Crystal record: Ag2N2C2SO (Pm)

Ag2N2C2SO was modelled from AgNCO (P21/m) by replacing 50% of the O by S in an ordered pattern.

How was it computed?
Our DFT code relaxed the cell in rVV10, with our DFT code's soft PAW datasets, plane waves to 420 eV, Gaussian smearing of 0.02 eV. That geometry also served for the hybrid DD-r2SCANH (our DFT code).

Computing times, on virtual CPUs of a shared Intel Xeon server
Method | k-points | One run
rVV10 (our DFT code) | 8×4×5 | 1.8 min on 1 CPU
r2SCAN+D3(BJ) (VASP) | 8×4×5 | not given
TASK (VASP) | 8×4×5 | not given
DD-r2SCANH (our DFT code) | 5×2×3 | 2.6 min on 1 CPU
One run is the wall time to compute the 8-atom cell from scratch, at fixed geometry with those k-points, plus any analysis of its bands, orbitals and charges, which differs between methods. One run of DD-r2SCANH (our DFT code) leaves out the run for its permittivity.

The formation energy's elemental references include diamond-cubic C and the S8 molecule. DD-r2SCANH is a dielectric-dependent global hybrid on r2SCAN, whose share of exact exchange is 1/ε∞. By the cell's electronic permittivity in r2SCAN, 1/ε∞ is 26.0%. The geometry comes from the rVV10 functional, which tends to make lattice constants too large, by up to about 3%.

Where are the atoms?
{"space_group": "Pm (No. 6)", "abc_angstrom": [3.624, 6.675, 5.755], "angles": [90, 90.84, 90], "sites": [["C", "1a", 0.2652, 0, 0.6022], ["C", "1b", 0.7202, 0.5, 0.4129], ["N", "1a", 0.1274, 0, 0.7912], ["N", "1b", 0.834, 0.5, 0.2156], ["S", "1a", 0.4497, 0, 0.3503], ["O", "1b", 0.6037, 0.5, 0.6061], ["Ag", "2c", 0.9999, 0.2503, 0.0109]]}

What does the calculation predict?
Method | Band gap (eV) | Formation energy (eV/atom) | Volume per atom (Å³) | Bulk modulus (GPa)
rVV10 | 1.88 | −0.043 | 17.40 | 17
DD-r2SCANH | 4.18 | n/a | n/a | n/a

In rVV10 the gap is indirect; the valence edge is mainly Ag d, S p and N p; the conduction edge is mainly Ag s and C p. Local-orbital LDA in the program CP2K disagrees on the volume per atom, giving 15.65 Å³. The hybrid HSE06+D3(BJ) in our DFT code has no result, as its relaxation didn't settle in 14 steps. The hybrid HSE06+D3(BJ) in the program VASP has no result, as its relaxation didn't settle in 14 steps.

What is known of its stability?
At 0 K, rVV10 finds no imaginary vibration at the zone centre, though the machine-learned potential MACE-MPA-0+D3(BJ) finds it unstable, with imaginary vibration in a supercell of 64 atoms (down to 33i cm⁻¹).